Computed properties of HfTa2Mo2WC6 (Pm)

HfTa2Mo2WC6 was built from HfTa2Mo3C6 (Pm; itself made from TaC by substitution) by replacing 33.3% of the Mo by W in an ordered pattern.

VASP relaxed the cell in PBEsol, with PBE PAW potentials (C, Mo_sv, Hf_pv, Ta_pv, W_sv), a 520 eV cutoff, Gaussian smearing of 0.1 eV. A copy was also relaxed with the machine-learned potential PET-OMat-S.

Computing times, on virtual CPUs of a shared server
Method | k-points | One run
PBEsol (VASP) | 6×10×4 | not given
SCAN (GPAW) | 6×10×4 | 4.3 min on 8 CPUs
PET-OMat-S | n/a | under 1 s on 1 CPU
One run is the wall time to compute the 12-atom cell from scratch, at fixed geometry with those k-points, plus any analysis of its bands, orbitals and charges, which differs between methods.

The density of states is a broadened average over interpolated bands, and can be 20% or more from the value at the Fermi level itself. The formation energy's elemental references include diamond-cubic C.

Property | Method and value
Formation energy (eV/atom) | PBEsol gives −0.361, PET-OMat-S gives −0.325
Volume per atom (Å³) | PBEsol gives 10.76, PET-OMat-S gives 11.04
Density of states within 0.4 eV of E_F (states/eV per atom) | PBEsol gives 0.39

It has no band gap in PBEsol.

At 0 K, PET-OMat-S finds it unstable, with imaginary vibration at the zone centre (down to 45i cm⁻¹).

data_HfTa2Mo2WC6
_symmetry_space_group_name_H-M 'Pm'
_symmetry_Int_Tables_number 6
_cell_length_a 5.409
_cell_length_b 3.12
_cell_length_c 7.655
_cell_angle_alpha 90
_cell_angle_beta 90.37
_cell_angle_gamma 90
loop_
_atom_site_label
_atom_site_fract_x
_atom_site_fract_y
_atom_site_fract_z
C1 0.6597 0 0.1646
C2 0.1665 0.5 0.155
C3 0.0092 0 0.5045
C4 0.839 0.5 0.832
C5 0.4943 0.5 0.5041
C6 0.3323 0 0.8396
W1 0.9745 0 0.0039
Mo1 0.5163 0.5 0.9924
Mo2 0.6711 0 0.6693
Hf1 0.8298 0.5 0.3375
Ta1 0.3335 0 0.326
Ta2 0.1739 0.5 0.6712